Crystal record: SiCO4 (P2)

The starting structure is that of SiO2 (P3_221), with half of the Si replaced by C in one ordered arrangement.

Our DFT code relaxed the cell in PBEsol, with our DFT code's soft PAW datasets, plane waves to 420 eV, Gaussian smearing of 0.02 eV. That geometry also served for the hybrid HSE06@PBE (GPAW). A copy was also relaxed with the machine-learned potential SevenNet-0.

Computing times, on virtual CPUs of a shared Intel Xeon (Granite Rapids) server
Method | k-points | One run
PBEsol (our DFT code) | 5×5×3 | 61 s on 1 CPU
r2SCAN (VASP) | 5×5×3 | not given
HSE06@PBE (GPAW) | 3×3×2 | not given
SevenNet-0 | n/a | under 1 s on 1 CPU
One run is the wall time to compute the 18-atom cell from scratch, at fixed geometry with those k-points, plus any analysis of its bands, orbitals and charges, which differs between methods.

The formation energy's elemental references include diamond-cubic C. In PBEsol, the valence edge lies off the points of symmetry and was only roughly located, which at times puts the hole mass 10% or more off.

data_SiCO4
_symmetry_space_group_name_H-M 'P2'
_symmetry_Int_Tables_number 3
_cell_length_a 4.951
_cell_length_b 4.378
_cell_length_c 7.935
_cell_angle_alpha 90
_cell_angle_beta 91.24
_cell_angle_gamma 90
loop_
_atom_site_label
_atom_site_fract_x
_atom_site_fract_y
_atom_site_fract_z
C1 0.7071 0.7233 0.2407
C2 0 0.5443 0
O1 0.1738 0.2457 0.3733
O2 0.2175 0.8338 0.6041
O3 0.4861 0.8866 0.1759
O4 0.0681 0.7494 0.8681
O5 0.6397 0.4257 0.2624
O6 0.2157 0.3623 0.046
Si1 0.3694 0.23 0.2144
Si2 0 0.0418 0.5

At 0 K, PBEsol finds no imaginary vibration at the zone centre.

Property | Method and value
Band gap (eV) | PBEsol gives 6.42, HSE06@PBE gives 8.62
Formation energy (eV/atom) | PBEsol gives −1.869, SevenNet-0 gives −1.826
Volume per atom (Å³) | PBEsol gives 9.55, SevenNet-0 gives 9.92
Bulk modulus (GPa) | PBEsol gives 105, SevenNet-0 gives 90
Harmonic-mean electron mass (m_e) | PBEsol gives 0.576
Harmonic-mean hole mass (m_e) | PBEsol gives 3.94

In PBEsol the gap is indirect; the valence edge is mainly O p; the conduction edge is mainly Si s and O s.